Orthorhombic NbRu2NiAl2 from first principles

The starting structure is that of RuAl (Pm-3m), with 1/3 of the Al replaced by Nb and 1/3 of the Ru replaced by Ni in one ordered arrangement.

How was it computed?
We optimised the atoms and lattice with plane-wave r2SCAN in our DFT code, keeping the symmetry. We then ran the hybrid HSE06 (our DFT code) on the result. For comparison we relaxed it with PBEsol (our DFT code) and the machine-learned potential PET-OMat-S.

Computing times, on virtual CPUs of a shared Intel Xeon server
Method | k-points | One run
r2SCAN (our DFT code) | 13×10×10 | 1.7 min on 2 CPUs
r2SCAN (VASP) | 13×10×10 | not given
PBEsol (our DFT code) | 13×10×10 | 2.3 min on 1 CPU
r2SCAN+rVV10 (our DFT code) | 13×10×10 | 1.7 min on 1 CPU
HSE06 (our DFT code) | 12×10×10 | 1.9 min on 12 CPUs
PET-OMat-S | n/a | under 1 s on 1 CPU
One run is the wall time to compute the 6-atom cell from scratch, at fixed geometry with those k-points, plus any analysis of its bands, orbitals and charges, which differs between methods.

The properties listed below are for a state with no moment on Ni. HSE06 tends to make a metal's bands too wide and its moments too large, so a GGA is often nearer to measurement. The density of states is a broadened average over interpolated bands, and can be 20% or more from the value at the Fermi level itself.

What does the calculation predict?
Method | Formation energy (eV/atom) | Volume per atom (Å³) | Bulk modulus (GPa) | Density of states at E_F (states/eV per atom)
r2SCAN | −0.597 | 13.77 | n/a | 0.60
HSE06 | n/a | n/a | n/a | 0.47
PBEsol | −0.539 | 13.62 | n/a | 0.62
PET-OMat-S | −0.531 | 14.08 | 195 | n/a

It has no band gap in r2SCAN, and the states at the Fermi level are mainly Ru d, Nb d and Ni d. It has none in HSE06 either.

What is known of its stability?
At 0 K, PET-OMat-S finds no imaginary vibration in a supercell of 12 atoms.

Where are the atoms?
The crystal is orthorhombic (Amm2). Its primitive cell in extended XYZ format, in Å:
6
Lattice="3.1207 0 0 0 2.099 6.3053 0 -2.099 6.3053" pbc="T T T"
Al 0 0 4.174
Al 0 0 8.477
Ni 1.56 0 10.492
Nb 0 0 0.001
Ru 1.56 0 6.258
Ru 1.56 0 2.125